Relaxed structures: PtCuAl

One point defect at a time was put into PtCuAl: Al vacancy; Cu vacancy (site 2 of 2). The perfect cell has 36 atoms. Its lattice was held, and the atoms relaxed.

PtCuAl (P-3m1), relaxed in r2SCAN+D3(BJ)-ATM:
{"group": "P-3m1", "cell": {"a": 4.241, "c": 5.204}, "sites": [["Al", "2d", "1/3", "2/3", 0.3106], ["Cu", "1a", 0, 0, 0], ["Cu", "1b", 0, 0, 0.5], ["Pt", "2d", "1/3", "2/3", 0.7997]]}

A neutral Al vacancy in PtCuAl (P-3m1), 36-atom cell, relaxed in r2SCAN:
{"group": "P31m", "cell": {"a": 7.366, "c": 10.437}, "sites": [["Al", "1a", 0, 0, 0.1714], ["Al", "2b", "1/3", "2/3", 0.1454], ["Al", "2b", "1/3", "2/3", 0.6456], ["Al", "3c", 0, 0.6698, 0.8452], ["Al", "3c", 0, 0.6752, 0.3495], ["Cu", "3c", 0, 0.3163, 0.7474], ["Cu", "3c", 0, 0.3411, 0.9982], ["Cu", "3c", 0, 0.3419, 0.2491], ["Cu", "3c", 0, 0.349, 0.5019], ["Pt", "1a", 0, 0, 0.4213], ["Pt", "1a", 0, 0, 0.9119], ["Pt", "2b", "1/3", "2/3", 0.3908], ["Pt", "2b", "1/3", "2/3", 0.8904], ["Pt", "3c", 0, 0.6749, 0.1037], ["Pt", "3c", 0, 0.6865, 0.6037]]}

A neutral Al vacancy in PtCuAl (P-3m1), 36-atom cell, relaxed in PBEsol:
{"group": "P31m", "cell": {"a": 7.348, "c": 10.398}, "sites": [["Al", "1a", 0, 0, 0.195], ["Al", "2b", "1/3", "2/3", 0.1294], ["Al", "2b", "1/3", "2/3", 0.6301], ["Al", "3c", 0, 0.3169, 0.8524], ["Al", "3c", 0, 0.32, 0.3577], ["Cu", "3c", 0, 0.6435, 0.4992], ["Cu", "3c", 0, 0.6462, 0.2439], ["Cu", "3c", 0, 0.6476, 0.9947], ["Cu", "3c", 0, 0.6638, 0.7449], ["Pt", "1a", 0, 0, 0.4408], ["Pt", "1a", 0, 0, 0.941], ["Pt", "2b", "1/3", "2/3", 0.3785], ["Pt", "2b", "1/3", "2/3", 0.8763], ["Pt", "3c", 0, 0.3023, 0.6111], ["Pt", "3c", 0, 0.317, 0.1095]]}

A neutral Al vacancy in PtCuAl (P-3m1), 36-atom cell, relaxed in r2SCAN+D3(BJ)-ATM:
{"group": "P31m", "cell": {"a": 7.346, "c": 10.408}, "sites": [["Al", "1a", 0, 0, 0.1696], ["Al", "2b", "1/3", "2/3", 0.1468], ["Al", "2b", "1/3", "2/3", 0.6467], ["Al", "3c", 0, 0.3252, 0.349], ["Al", "3c", 0, 0.3312, 0.8447], ["Cu", "3c", 0, 0.6512, 0.5021], ["Cu", "3c", 0, 0.6593, 0.2495], ["Cu", "3c", 0, 0.66, 0.9984], ["Cu", "3c", 0, 0.684, 0.7475], ["Pt", "1a", 0, 0, 0.4203], ["Pt", "1a", 0, 0, 0.9096], ["Pt", "2b", "1/3", "2/3", 0.392], ["Pt", "2b", "1/3", "2/3", 0.8915], ["Pt", "3c", 0, 0.3132, 0.6032], ["Pt", "3c", 0, 0.326, 0.1031]]}

A neutral Cu vacancy (site 2 of 2) in PtCuAl (P-3m1), 36-atom cell, relaxed in r2SCAN:
{"group": "P-31m", "cell": {"a": 7.366, "c": 10.437}, "sites": [["Al", "6k", 0, 0.3123, 0.5906], ["Al", "6k", 0, 0.332, 0.0935], ["Cu", "1a", 0, 0, 0], ["Cu", "2c", "1/3", "2/3", 0], ["Cu", "2d", "1/3", "2/3", 0.5], ["Cu", "2e", 0, 0, 0.2572], ["Cu", "4h", "1/3", "2/3", 0.2473], ["Pt", "6k", 0, 0.3335, 0.8481], ["Pt", "6k", 0, 0.3478, 0.349]]}

A neutral Cu vacancy (site 2 of 2) in PtCuAl (P-3m1), 36-atom cell, relaxed in PBEsol:
{"group": "P-31m", "cell": {"a": 7.348, "c": 10.398}, "sites": [["Al", "6k", 0, 0.3105, 0.4092], ["Al", "6k", 0, 0.3318, 0.9062], ["Cu", "1a", 0, 0, 0], ["Cu", "2c", "1/3", "2/3", 0], ["Cu", "2d", "1/3", "2/3", 0.5], ["Cu", "2e", 0, 0, 0.2583], ["Cu", "4h", "1/3", "2/3", 0.2471], ["Pt", "6k", 0, 0.3337, 0.1524], ["Pt", "6k", 0, 0.3498, 0.6513]]}

A neutral Cu vacancy (site 2 of 2) in PtCuAl (P-3m1), 36-atom cell, relaxed in r2SCAN+D3(BJ)-ATM:
{"group": "P-31m", "cell": {"a": 7.346, "c": 10.408}, "sites": [["Al", "6k", 0, 0.3122, 0.4098], ["Al", "6k", 0, 0.3322, 0.9069], ["Cu", "1a", 0, 0, 0], ["Cu", "2c", "1/3", "2/3", 0], ["Cu", "2d", "1/3", "2/3", 0.5], ["Cu", "2e", 0, 0, 0.2577], ["Cu", "4h", "1/3", "2/3", 0.2472], ["Pt", "6k", 0, 0.3333, 0.1522], ["Pt", "6k", 0, 0.3478, 0.6513]]}
